Trigonal Tl2O6BrCl from first principles

This crystal was derived from TlO3Cl (R3m) by replacing 50% of the Cl by Br in an ordered pattern.

r2SCAN: meta-GGA DFT (our DFT code), gave the structure
HSE06: hybrid DFT (our DFT code), at the r2SCAN geometry
PBEsol: plane-wave DFT (our DFT code), relaxed for itself

Computing times, on virtual CPUs of a shared Intel Xeon server
Method | k-points | One run
r2SCAN (our DFT code) | 6×6×6 | 1.9 min on 1 CPU
PBEsol (our DFT code) | 6×6×6 | 53 s on 1 CPU
r2SCAN (our DFT code, second run) | 6×6×6 | 64 s on 1 CPU
HSE06 (our DFT code) | 4×4×4 | 1.7 min on 2 CPUs
DD-RSH-CAM (our DFT code) | 4×4×4 | 2.4 min on 2 CPUs
HSE06+BSE (VASP) | 6×6×6 | not given
One run is the wall time to compute the 10-atom cell from scratch, at fixed geometry with those k-points, plus any analysis of its bands, orbitals and charges, which differs between methods. One run of DD-RSH-CAM (our DFT code) leaves out the run for its permittivity. The time of a method with +BSE in its name includes its semilocal bands and screening, but not the run whose gap it borrows.

Spin-orbit coupling is left out of the properties listed below, though the crystal holds Tl. The formation energy's elemental references include the Br2 molecule.

The crystal is trigonal (R3m). Its primitive cell in extended XYZ format, in Å:
10
Lattice="-6.0977 0 0 3.0488 -5.2807 0 0 3.5205 5.4452" pbc="T T T"
O 1.315 -0.759 3.433
O -1.849 -2.453 0.665
O 0 1.518 3.433
O -3.049 -0.375 0.665
O -1.315 -0.759 3.433
O -4.248 -2.453 0.665
Br 0 0 4.118
Cl -3.049 -1.76 1.236
Tl 0 0 0.04
Tl -3.049 1.76 2.841

At 0 K, r2SCAN finds no imaginary vibration at the zone centre. Its r2SCAN energy of mixing from TlO3Cl and TlO3Br in the R3m structure is +4 meV/atom.

Property | Method and value
Band gap (eV) | r2SCAN gives 4.57, HSE06 gives 5.43, PBEsol gives 3.94
Formation energy (eV/atom) | r2SCAN gives −0.295, PBEsol gives −0.323
Volume per atom (Å³) | r2SCAN gives 17.53, PBEsol gives 17.41
Mean static permittivity | r2SCAN gives 16.8, PBEsol gives 18.4

In r2SCAN the gap is indirect; the valence edge is mainly O p and Tl s. BEEF-vdW in the program VASP disagrees on the volume per atom, giving 20.60 Å³. The machine-learned potential MACE-MPA-0 disagrees on the volume per atom, giving 20.04 Å³. Excitons were added by the Bethe-Salpeter equation (HSE06+BSE, in VASP), on PBEsol bands moved rigidly to the gap of HSE06. A supercell's folded zone can make an indirect gap and its exciton count as direct. In tests, such excitons' binding energies lay up to 35% above those of published calculations. The ions are held still. In a polar crystal their screening weakens the real binding, at times severalfold if it is well under 1 eV. The equation's k-mesh and limited bands can put its refractive index 5% off, or 10% near the absorption edge. HSE06's gap is often 1 to 3 eV too narrow in a wide-gap crystal, and about 1 eV in a thin film, which puts the excitons too low by as much, and an index up to 15% too high. In HSE06+BSE, the lowest direct exciton's binding energy is 1.43 eV, the lowest bright exciton's energy is 4.53 eV and the mean refractive index at 589 nm is 2.08. The binding energy counts from the smallest direct gap, and that exciton is dark or weak.